Relaxed structures: ZrO2

One point defect at a time was put into ZrO2: O vacancy; N interstitial. The perfect cell has 24 atoms. Its lattice was held, and the atoms relaxed.

A neutral O vacancy in ZrO2 (P42/mnm), 24-atom cell, relaxed in PBE (VASP):
{"group": "Imm2", "cell": {"a": 6.934, "b": 13.065, "c": 6.934}, "sites": [["O", "2a", 0, 0, 0.6846], ["O", "2b", 0, 0.5, 0.3039], ["O", "2b", 0, 0.5, 0.6934], ["O", "4d", 0, 0.2513, 0.3056], ["O", "4d", 0, 0.2514, 0.6954], ["O", "8e", 0.1935, 0.1235, 0.0018], ["O", "8e", 0.1955, 0.3741, 0.9998], ["Zr", "2a", 0, 0, 0.0045], ["Zr", "2b", 0, 0.5, 0.9961], ["Zr", "4d", 0, 0.1263, 0.5014], ["Zr", "4d", 0, 0.25, 0.0012], ["Zr", "4d", 0, 0.3756, 0.499]]}

A neutral N interstitial in ZrO2 (P42/mnm), 24-atom cell, spin-polarized, relaxed in PBE (VASP):
25
Lattice="-4.0647 4.9028 2.7415 -4.0647 -4.9028 2.7415 7.7175 0 2.6743" pbc="T T T"
Zr 0.871 -0.075 1.3
O -0.188 -1.658 2.165
O 2.583 -0.858 2.197
O -2.631 -0.681 2.316
O 0.838 1.015 3.072
O -1.93 -3.454 3.193
O 3.886 1.498 3.272
O -1.999 1.649 3.331
Zr 5.658 2.394 4.027
Zr -0.323 -2.454 4.12
Zr 2.395 0.176 4.082
Zr -0.281 2.568 4.1
Zr -3.234 0.161 4.264
N 3.978 -1.317 4.505
O 1.541 3.337 4.837
O -4.455 -1.443 4.894
O 1.316 -1.439 4.931
O -1.568 -0.964 4.887
O 0 1.306 5.758
O 2.824 -3.967 5.898
O 2.86 0.915 5.925
O -3.017 0.96 6.101
Zr -1.262 -0.031 6.752
Zr 1.639 2.426 6.75
O 0.358 -0.978 7.592
